Relaxed structures: PtPdSn4

One point defect at a time was put into PtPdSn4: Sn vacancy; Sn-on-Pt antisite; Pd interstitial. The perfect cell has 24 atoms. Its lattice was held, and the atoms relaxed.

A neutral Sn vacancy in PtPdSn4 (P4/mmm), 24-atom cell, relaxed in r2SCAN:
23
Lattice="4.5782 4.5782 6.503 -4.5782 4.5782 -6.503 -4.5782 -4.5782 6.503" pbc="T T T"
Sn -4.578 2.289 -1.639
Sn -2.293 4.561 -1.619
Sn -6.963 0.102 1.639
Sn -2.193 0.102 1.639
Sn -4.578 2.289 1.61
Sn -2.193 4.476 1.639
Sn 0 6.867 1.63
Pt -6.777 2.289 3.313
Pt -2.379 2.289 3.313
Sn 0 2.289 4.716
Sn -2.286 -0.018 4.884
Sn -4.578 2.289 4.911
Sn -2.286 4.596 4.884
Sn 2.286 4.596 4.884
Sn -4.578 -2.289 4.975
Pd -4.578 0.042 6.465
Pd 0 0.035 6.525
Pd -4.578 4.536 6.465
Pd 0 4.543 6.525
Sn -2.385 -0.102 8.142
Sn 0 2.289 8.107
Pt -2.24 2.289 9.709
Pt 2.24 2.289 9.709

A neutral Sn vacancy in PtPdSn4 (P4/mmm), 24-atom cell, relaxed in PBEsol:
23
Lattice="4.5553 4.5553 6.4767 -4.5553 4.5553 -6.4767 -4.5553 -4.5553 6.4767" pbc="T T T"
Sn -4.555 2.278 -1.626
Sn -2.283 4.539 -1.61
Sn -6.932 0.101 1.628
Sn -2.179 0.101 1.628
Sn -4.555 2.278 1.596
Sn -2.179 4.454 1.628
Sn 0 6.833 1.623
Pt -6.746 2.278 3.294
Pt -2.365 2.278 3.294
Sn 0 2.278 4.698
Sn -2.272 -0.016 4.866
Sn -4.555 2.278 4.889
Sn -2.272 4.572 4.866
Sn 2.272 4.572 4.866
Sn -4.555 -2.278 4.966
Pd -4.555 0.045 6.437
Pd -4.555 4.51 6.437
Pd 0 0.039 6.499
Pd 0 4.516 6.499
Sn -2.377 -0.101 8.105
Sn 0 2.278 8.078
Pt -2.233 2.278 9.674
Pt 2.233 2.278 9.674

A neutral Sn-on-Pt antisite in PtPdSn4 (P4/mmm), 24-atom cell, relaxed in r2SCAN:
{"group": "I4/mmm", "cell": {"a": 9.156, "c": 13.006}, "sites": [["Pd", "8f", 0.25, 0.25, 0.25], ["Pt", "2b", 0, 0, 0.5], ["Pt", "4c", 0, 0.5, 0], ["Sn", "2a", 0, 0, 0], ["Sn", "16n", 0, 0.248, 0.3758], ["Sn", "16n", 0, 0.2634, 0.1323]]}

A neutral Sn-on-Pt antisite in PtPdSn4 (P4/mmm), 24-atom cell, relaxed in PBEsol:
{"group": "I4/mmm", "cell": {"a": 9.111, "c": 12.953}, "sites": [["Pd", "8f", 0.25, 0.25, 0.25], ["Pt", "2b", 0, 0, 0.5], ["Pt", "4c", 0, 0.5, 0], ["Sn", "2a", 0, 0, 0], ["Sn", "16n", 0, 0.248, 0.3757], ["Sn", "16n", 0, 0.2632, 0.1324]]}

A neutral Pd interstitial in PtPdSn4 (P4/mmm), 24-atom cell, relaxed in r2SCAN:
{"group": "I4/mmm", "cell": {"a": 9.156, "c": 13.006}, "sites": [["Pd", "2b", 0, 0, 0.5], ["Pd", "4d", 0, 0.5, 0.25], ["Pd", "4e", 0, 0, 0.2533], ["Pt", "8h", 0.2464, 0.2464, 0], ["Sn", "16n", 0, 0.2481, 0.1262], ["Sn", "16n", 0, 0.2561, 0.3741]]}

A neutral Pd interstitial in PtPdSn4 (P4/mmm), 24-atom cell, relaxed in PBEsol:
{"group": "I4/mmm", "cell": {"a": 9.111, "c": 12.953}, "sites": [["Pd", "2b", 0, 0, 0.5], ["Pd", "4d", 0, 0.5, 0.25], ["Pd", "4e", 0, 0, 0.2534], ["Pt", "8h", 0.2479, 0.2479, 0], ["Sn", "16n", 0, 0.2483, 0.126], ["Sn", "16n", 0, 0.2559, 0.3735]]}
